Relaxed structures: Sc4HfN5

The amount of B in Sc4HfN5 was varied, by putting it in place of one N atom (site 3 of 3) in cells of 20 and 10 atoms. In each cell the atoms and the lattice relaxed.

B substituting for N (site 3 of 3) in Sc4HfN5 (Immm), 10% B, relaxed in r2SCAN:
20
Lattice="3.2099 4.5294 0 3.2108 -4.53 0 -1.605 -2.2647 -8.0683" pbc="T T T"
N 1.605 0 -8.052
N 1.606 -4.53 -8.023
N 0 -2.265 -6.521
N 3.211 -2.265 -6.549
Sc 3.208 -4.519 -6.412
Sc 3.213 -0.012 -6.412
N 1.606 -4.53 -4.88
Sc 1.582 -2.264 -4.854
N 1.605 0 -4.881
Sc 1.628 2.263 -4.854
Sc 0 -0.049 -3.262
Sc 3.211 0.048 -3.262
B 3.211 -2.265 -3.23
N 3.21 2.265 -3.23
Sc 1.585 -2.263 -1.608
Sc 1.625 2.263 -1.608
N 1.605 0 -1.512
N 4.816 0 -1.513
Hf 3.207 -4.518 -0.009
Hf 3.214 -0.012 -0.009

B substituting for N (site 3 of 3) in Sc4HfN5 (Immm), 10% B, relaxed in PBEsol:
20
Lattice="3.1824 4.5004 0 3.1832 -4.501 0 -1.5912 -2.2502 -8.0015" pbc="T T T"
N 1.592 -4.501 -7.963
N 1.591 0 -7.991
N 0 -2.25 -6.453
N 3.183 -2.251 -6.479
Sc 3.181 -4.488 -6.359
Sc 3.185 -0.013 -6.359
N 1.592 -4.501 -4.834
Sc 1.563 -2.249 -4.83
N 1.591 0 -4.835
Sc 1.62 2.249 -4.83
B 3.183 -2.251 -3.205
Sc 0 -0.062 -3.229
Sc 3.183 0.061 -3.229
N 3.183 2.25 -3.202
Sc 1.567 -2.248 -1.58
Sc 1.616 2.248 -1.58
N 1.591 0 -1.519
N 4.774 0 -1.519
Hf 3.18 -4.488 -0.009
Hf 3.187 -0.013 -0.009

B substituting for N (site 3 of 3) in Sc4HfN5 (Immm), 20% B, relaxed in r2SCAN:
10
Lattice="-3.1999 0 0 0 4.5761 0 1.5999 -2.2881 -8.23" pbc="T T T"
N -1.6 0 -8.177
N 0 2.288 -6.691
Sc 0 0 -6.529
Sc -1.6 2.288 -5.062
N -1.6 0 -5.006
Sc 0 0 -3.331
B 0 2.288 -3.301
N -1.6 0 -1.511
Sc -1.6 2.288 -1.525
Hf 0 0 -0.017

B substituting for N (site 3 of 3) in Sc4HfN5 (Immm), 20% B, relaxed in PBEsol:
10
Lattice="-3.1775 0 0 0 4.5422 0 1.5888 -2.2711 -8.1398" pbc="T T T"
N -1.589 0 -8.095
N 0 2.271 -6.6
Sc 0 0 -6.459
Sc -1.589 2.271 -5.016
N -1.589 0 -4.94
Sc 0 0 -3.285
B 0 2.271 -3.264
N -1.589 0 -1.522
Sc -1.589 2.271 -1.502
Hf 0 0 -0.018
